Monoclinic Ag2Ga2SeSTe2 from first principles

This crystal was derived from AgGaSeTe (I212121) by replacing 50% of the Se by S in an ordered pattern.

HSE06: hybrid DFT (our DFT code), gave the structure
r2SCAN: meta-GGA DFT (our DFT code), relaxed for itself
r2SCAN+SOC: meta-GGA DFT (our DFT code), relaxed for itself

Computing times, on virtual CPUs of a shared AMD EPYC server
Method | k-points | One run
HSE06 (our DFT code) | 4×4×4 | 82 s on 2 CPUs
r2SCAN (our DFT code) | 6×6×6 | 2.9 min on 1 CPU
r2SCAN+SOC (our DFT code) | 6×6×6 | 1.9 min on 4 CPUs
DSH (our DFT code) | 4×4×4 | 94 s on 2 CPUs
One run is the wall time to compute the 8-atom cell from scratch, at fixed geometry with those k-points, plus any analysis of its bands, orbitals and charges, which differs between methods. One run of DSH (our DFT code) leaves out the run for its permittivity. Semilocal runs correct the energies, forces and stresses of HSE06 (our DFT code) for a coarse k-mesh, and a single run's time leaves them out.

The formation energy's elemental references include the S8 molecule.

Monoclinic, C2 (No. 5), with a = 12.810 Å, b = 6.300 Å, c = 6.027 Å, β = 117.4°
Ga 4c (0.1159, 0.256, 0.371)
S 2b (0, 0.452, 1/2)
Se 2a (0, 0.042, 0)
Ag 4c (0.3936, 0.241, 0.161)
Te 4c (0.2512, 0.006, 0.737)

Ga has 1 S at 2.32, 1 Se at 2.44 and 2 Te at 2.61 to 2.62 Å; Ag has 1 S at 2.60, 1 Se at 2.76 and 2 Te at 2.77 to 2.78 Å.

At 0 K, HSE06 finds no imaginary vibration at the zone centre.

Property | HSE06 | r2SCAN | r2SCAN+SOC
Band gap (eV) | 1.43 | 1.01 | 0.89
Formation energy (eV/atom) | −0.481 | −0.445 | −0.440
Volume per atom (Å³) | 26.98 | 26.60 | 26.59
Harmonic-mean electron mass (m_e) | n/a | 0.115 | 0.111
Harmonic-mean hole mass (m_e) | n/a | 0.33 | 0.23

In HSE06 the gap is direct. vdW-DF3-opt2 typically makes a semiconductor's gap 1.2 eV too narrow. VdW-DF3-opt2 in the program Quantum ESPRESSO disagrees on the band gap, giving 0.45 eV. PBEsol in our DFT code disagrees on the band gap, giving 0.48 eV.